Relaxed structures: Ti3SnO8

In Ti3SnO8, every Ti atom was replaced by Si, Zr or Hf. Each began in the structure of Ti3SnO8, and the atoms and the lattice relaxed within its symmetry.

Ti3SnO8 (Immm), relaxed in BLYP (VASP):
{"group": "Immm", "cell": {"a": 6.123, "b": 6.704, "c": 6.713}, "sites": [["O", "4i", 0, 0, 0.1912], ["O", "4j", 0, 0.5, 0.3119], ["O", "8n", 0.2366, 0.1994, 0.5], ["Sn", "2d", 0, 0.5, 0], ["Ti", "2c", 0, 0, 0.5], ["Ti", "4e", 0.2483, 0, 0]]}

Ti3SnO8 (Immm), relaxed in r2SCAN+D3(BJ) (our DFT code):
{"group": "Immm", "cell": {"a": 6.022, "b": 6.545, "c": 6.548}, "sites": [["O", "4i", 0, 0, 0.1931], ["O", "4j", 0, 0.5, 0.3104], ["O", "8n", 0.2385, 0.1999, 0.5], ["Sn", "2d", 0, 0.5, 0], ["Ti", "2c", 0, 0, 0.5], ["Ti", "4e", 0.2487, 0, 0]]}

Ti3SnO8 (Immm), relaxed in LDA+U (SIESTA):
{"group": "Immm", "cell": {"a": 6.08, "b": 6.533, "c": 6.541}, "sites": [["O", "4g", 0, 0.193, 0], ["O", "4h", 0, 0.3122, 0.5], ["O", "8m", 0.2377, 0.5, 0.2], ["Sn", "2c", 0, 0, 0.5], ["Ti", "2d", 0, 0.5, 0], ["Ti", "4e", 0.2481, 0, 0]]}

SnSi3O8 (Immm), unstable to distortion according to a learned potential, relaxed in BLYP (VASP):
{"group": "Immm", "cell": {"a": 5.727, "b": 6.171, "c": 6.397}, "sites": [["O", "4i", 0, 0, 0.1827], ["O", "4j", 0, 0.5, 0.3212], ["O", "8n", 0.2218, 0.2016, 0.5], ["Si", "2c", 0, 0, 0.5], ["Si", "4e", 0.2446, 0.5, 0.5], ["Sn", "2d", 0, 0.5, 0]]}

SnSi3O8 (Immm), unstable to distortion according to a learned potential, relaxed in LDA+U (SIESTA):
{"group": "Immm", "cell": {"a": 5.662, "b": 6.008, "c": 6.209}, "sites": [["O", "4i", 0, 0, 0.1857], ["O", "4j", 0, 0.5, 0.3205], ["O", "8n", 0.2214, 0.2035, 0.5], ["Si", "2c", 0, 0, 0.5], ["Si", "4e", 0.2455, 0.5, 0.5], ["Sn", "2d", 0, 0.5, 0]]}

Zr3SnO8 (Immm), relaxed in r2SCAN+D3(BJ) (our DFT code):
{"group": "Immm", "cell": {"a": 6.483, "b": 6.814, "c": 6.853}, "sites": [["O", "4g", 0, 0.1947, 0], ["O", "4h", 0, 0.3035, 0.5], ["O", "8m", 0.2457, 0, 0.3063], ["Sn", "2c", 0, 0, 0.5], ["Zr", "2d", 0, 0.5, 0], ["Zr", "4e", 0.2487, 0, 0]]}

Hf3SnO8 (Immm), relaxed in r2SCAN+D3(BJ) (our DFT code):
{"group": "Immm", "cell": {"a": 6.425, "b": 6.787, "c": 6.821}, "sites": [["Hf", "2d", 0, 0.5, 0], ["Hf", "4e", 0.2487, 0, 0], ["O", "4g", 0, 0.195, 0], ["O", "4h", 0, 0.304, 0.5], ["O", "8m", 0.2478, 0, 0.3052], ["Sn", "2c", 0, 0, 0.5]]}

Hf3SnO8 (Immm), held on the lattice of Ti3SnO8, relaxed in r2SCAN (our DFT code):
{"group": "Immm", "cell": {"a": 6.032, "b": 6.564, "c": 6.568}, "sites": [["Hf", "2c", 0, 0, 0.5], ["Hf", "4e", 0.2498, 0, 0], ["O", "4i", 0, 0, 0.1988], ["O", "4j", 0, 0.5, 0.2989], ["O", "8n", 0.2467, 0.3017, 0], ["Sn", "2d", 0, 0.5, 0]]}

Hf3SnO8 (Immm), held on the lattice of Ti3SnO8, relaxed in PBEsol (our DFT code):
{"group": "Immm", "cell": {"a": 6.012, "b": 6.566, "c": 6.568}, "sites": [["Hf", "2d", 0, 0.5, 0], ["Hf", "4e", 0.2497, 0, 0], ["O", "4g", 0, 0.1989, 0], ["O", "4h", 0, 0.2991, 0.5], ["O", "8m", 0.2473, 0, 0.3011], ["Sn", "2c", 0, 0, 0.5]]}

Hf3SnO8 (Immm), held on the lattice of Ti3SnO8, relaxed in r2SCAN+D3(BJ) (our DFT code):
{"group": "Immm", "cell": {"a": 6.022, "b": 6.545, "c": 6.548}, "sites": [["Hf", "2c", 0, 0, 0.5], ["Hf", "4e", 0.2498, 0, 0], ["O", "4i", 0, 0, 0.1988], ["O", "4j", 0, 0.5, 0.2988], ["O", "8n", 0.2466, 0.3017, 0], ["Sn", "2d", 0, 0.5, 0]]}
